Computed properties of YGa2Ge2 (I4/mmm)

YGa2Ge2 was built from LaGa2Ge2 (I4/mmm) by replacing La by Y.

The DFT code relaxed the cell in r2SCAN, with the DFT code's soft PAW datasets, plane waves to 500 eV, Gaussian smearing of 0.1 eV. A copy was also relaxed with PBEsol.

Computing times, on virtual CPUs of a shared Intel Xeon server
Method | k-points | One run
r2SCAN | 12×12×12 | 3.5 min on 1 CPU
PBEsol | 12×12×12 | 1.8 min on 1 CPU
r2SCAN+D3(BJ)-ATM | 12×12×12 | 3 min on 1 CPU
HSE06 | 10×10×10 | 1.9 min on 12 CPUs
HISS | 10×10×10 | 2 min on 12 CPUs
One run is the wall time to compute the 5-atom cell from scratch, at fixed geometry with those k-points, plus any analysis of its bands, orbitals and charges, which differs between methods.

A machine-learned potential finds that this structure, once disturbed, distorts and gains at least 65 meV per atom. The plasma energy is the unscreened one, from the bands' slopes on the Fermi surface, which was sampled on a fine grid of its own, and not on the k-mesh. It is not the plasmon's energy, which is shifted by transitions between bands. Among metals that have been measured, Drude fits to optical data mostly come within 10% of such values for simple and noble metals. They are up to about 40% lower for transition metals and their compounds, and lower still for strongly correlated ones. The mean over directions is a root mean square, and can be far from the value in any one direction: here the values in the basal plane and along c differ by a factor of up to 2.8. The product ρλ of resistivity and mean free path follows from the Fermi surface alone, which was sampled on a fine grid of its own, and not on the k-mesh. It assumes one mean free path λ for all electrons, and gives neither ρ nor λ by itself. The smaller it is, the less resistivity a thin film's or wire's surfaces add. As a guide to real films it is rough: among metals that have been measured, fits to resistivity against thickness match it for some, and are larger for most, at times tenfold. The mean over directions is a harmonic one, and can be far from the value in any one direction: here the values in the basal plane and along c differ by a factor of up to 5.1.

The crystal is tetragonal (I4/mmm). Its primitive cell in extended XYZ format, in Å:
5
Lattice="-2.3898 2.3898 4.4417 2.3898 -2.3898 4.4417 2.3898 2.3898 -4.4417" pbc="T T T"
Ga 0 0 3.218
Ga 0 0 5.665
Ge 0 2.39 2.221
Ge 2.39 0 2.221
Y 0 0 0

Method | Formation energy (eV/atom) | Volume per atom (Å³) | Drude plasma energy (mean over directions), in eV | Resistivity times mean free path, ρλ (mean over directions), in 10⁻¹⁶ Ω m²
r2SCAN | −0.250 | 20.29 | 7.18 | 10.8
PBEsol | −0.282 | 19.93 | 7.03 | 10.8

It has no band gap in r2SCAN. It has none in HSE06 or HISS either.

At 0 K, PBEsol finds it unstable against strain.